Relaxed structures: ScGeSbTe4

In ScGeSbTe4, a fraction x of the Sc atoms was replaced by In. Every composition used one cell of 14 atoms with 2 of these sites, and the atoms and the lattice relaxed.

ScGeSbTe4 (R3m), relaxed in rev-vdW-DF2 (VASP):
{"group": "R3m", "cell": {"a": 4.2, "c": 41.21}, "sites": [["Ge", "3a", 0, 0, 0.5706], ["Sb", "3a", 0, 0, 0.4274], ["Sc", "3a", 0, 0, 0.9983], ["Te", "3a", 0, 0, 0.1353], ["Te", "3a", 0, 0, 0.2929], ["Te", "3a", 0, 0, 0.7071], ["Te", "3a", 0, 0, 0.8685]]}

InGeSbTe4 (R3m), relaxed in rev-vdW-DF2 (VASP):
{"group": "R3m", "cell": {"a": 4.29, "c": 39.532}, "sites": [["Ge", "3a", 0, 0, 0.4283], ["In", "3a", 0, 0, 0.0036], ["Sb", "3a", 0, 0, 0.5724], ["Te", "3a", 0, 0, 0.1318], ["Te", "3a", 0, 0, 0.2899], ["Te", "3a", 0, 0, 0.7119], ["Te", "3a", 0, 0, 0.8621]]}
